Computed properties of PtC2O4 (P21/c)

PtC2O4 was derived from NiC2O4 (P21/c) by replacing Ni by Pt.

PBEsol: plane-wave DFT (VASP), gave the structure
HSE06: hybrid DFT (VASP), at the PBEsol geometry
r2SCAN: meta-GGA DFT (VASP), at the PBEsol geometry

Computing times, on virtual CPUs of a shared Intel Xeon server
Method | k-points | One run
PBEsol (VASP) | 7×7×7 | 2.5 min on 4 CPUs
r2SCAN (VASP) | 7×7×7 | 6.3 min on 8 CPUs
MS-PBEl (VASP) | 7×7×7 | 7.9 min on 6 CPUs
r2SCANh (VASP) | 3×3×3 | 4.2 min on 16 CPUs
HSE06 (VASP) | 4×4×4 | 42 min on 16 CPUs
One run is the wall time to compute the 14-atom cell from scratch, at fixed geometry with those k-points, plus any analysis of its bands, orbitals and charges, which differs between methods. Semilocal runs correct the energies, forces and stresses of r2SCANh (VASP) for a coarse k-mesh, and a single run's time leaves them out.

An atom moved by 1.0 Å as the cell relaxed, so its bonds may not be those that it was built with. The cell's proportions changed by 86% as it relaxed. Spin-orbit coupling is left out of the properties listed below, though the crystal holds Pt. The formation energy's elemental references include diamond-cubic C. Optical values are for the mean permittivity over polarisations, from direct transitions, broadened by 0.1 eV or more, and lack excitons, local fields and phonons. They have a k-mesh of their own (10×10×10), which can leave them a few per cent off. For HSE06 they come from the transitions of PBEsol, all moved by the difference between the direct gaps, which can jump by a few tenths of an eV where that gap changes its k-point or its bands. The onset of absorption is not the band gap. In tests on known crystals, it was typically 23% too low in PBEsol and 8% too low in r2SCAN, but 9% too high with the hybrid HSE06. In tests on transparent crystals, the index at 589 nm was typically 11% too high in PBEsol and 6% too high in r2SCAN, and 3 or 4% off with the hybrid HSE06.

data_PtC2O4
_symmetry_space_group_name_H-M 'P21/c'
_symmetry_Int_Tables_number 14
_cell_length_a 5.118
_cell_length_b 7.441
_cell_length_c 6.313
_cell_angle_alpha 90
_cell_angle_beta 126.52
_cell_angle_gamma 90
loop_
_atom_site_label
_atom_site_fract_x
_atom_site_fract_y
_atom_site_fract_z
C1 0.4051 0.5547 0.0318
O1 0.4521 0.1015 0.2287
O2 0.1131 0.906 0.3429
Pt1 0 0 0

Pt has 4 O at 2.00 to 2.01 Å.

Property | PBEsol | HSE06 | r2SCAN
Band gap (eV) | 1.42 | 2.88 | 1.71
Formation energy (eV/atom) | −0.844 | n/a | n/a
Volume per atom (Å³) | 13.80 | n/a | n/a
Onset of strong absorption (10 per μm), in eV | 1.58 | 2.98 | 1.84
Reflectance at 589 nm (%) | 17.4 | 12.7 | 21.0
Refractive index at 589 nm | 1.71 | 2.11 | 2.08

In PBEsol the gap is nearly direct; the conduction edge is mainly O p and C p. The machine-learned potential PET-OMat-S has no result, as it relaxes the crystal to another structure.

At 0 K, PBEsol finds no imaginary vibration at the zone centre.